Computed properties of LiPd4AgAl2 (R-3m)

The starting structure is that of Pd2AgCd (Fm-3m), with Cd replaced by Al and half of the Ag replaced by Li in one ordered arrangement.

Quantum ESPRESSO relaxed the cell in PBEsol, with GBRV 1.5 ultrasoft PBEsol pseudopotentials, cutoffs of 50 Ry for the orbitals and 400 Ry for the density, and Gaussian smearing of 0.1 eV. A copy was also relaxed with the machine-learned potential MACE-MPA-0.

Computing times, on virtual CPUs of a shared server
Method | k-points | One run
PBEsol (Quantum ESPRESSO) | 9×9×9 | 1.8 min on 8 CPUs
MACE-MPA-0 | n/a | under 1 s on 1 CPU
One run is the wall time to compute the 8-atom cell from scratch, at fixed geometry with those k-points, plus any analysis of its bands, orbitals and charges, which differs between methods.

The density of states is a broadened average over interpolated bands, and can be 20% or more from the value at the Fermi level itself. The k-mesh alone can make changes of about 3% in the density of states, so its trend here is hardly resolved.

data_LiPd4AgAl2
_symmetry_space_group_name_H-M 'R-3m'
_symmetry_Int_Tables_number 166
_cell_length_a 4.28
_cell_length_b 4.28
_cell_length_c 21.258
_cell_angle_alpha 90
_cell_angle_beta 90
_cell_angle_gamma 120
loop_
_atom_site_label
_atom_site_fract_x
_atom_site_fract_y
_atom_site_fract_z
Li1 0 0 0.5
Al1 0 0 0.2498
Pd1 0 0 0.3824
Pd2 0 0 0.1284
Ag1 0 0 0

Property | PBEsol | MACE-MPA-0
Formation energy (eV/atom) | −0.663 | −0.662
Bulk modulus (GPa) | n/a | 122
Density of states within 0.4 eV of E_F (states/eV per atom) | 0.37 | n/a

At 0 K, MACE-MPA-0 finds no imaginary vibration in a supercell of 32 atoms.